Relaxed structures: In2PAs

In In2PAs at 1 GPa, every As atom was replaced by N or Sb. Each began in the structure of In2PAs, and the atoms and the lattice relaxed at 1 GPa within its symmetry.

In2PN (R3m), at 1 GPa, relaxed in PBE (VASP):
{"group": "R3m", "cell": {"a": 3.86, "c": 19.289}, "sites": [["In", "3a", 0, 0, 0.5122], ["In", "3a", 0, 0, 0.9899], ["N", "3a", 0, 0, 0.6254], ["P", "3a", 0, 0, 0.1226]]}

In2PSb (R3m), at 1 GPa, relaxed in PBE (VASP):
{"group": "R3m", "cell": {"a": 4.416, "c": 21.764}, "sites": [["In", "3a", 0, 0, 0.5069], ["In", "3a", 0, 0, 0.9923], ["P", "3a", 0, 0, 0.8745], ["Sb", "3a", 0, 0, 0.3763]]}
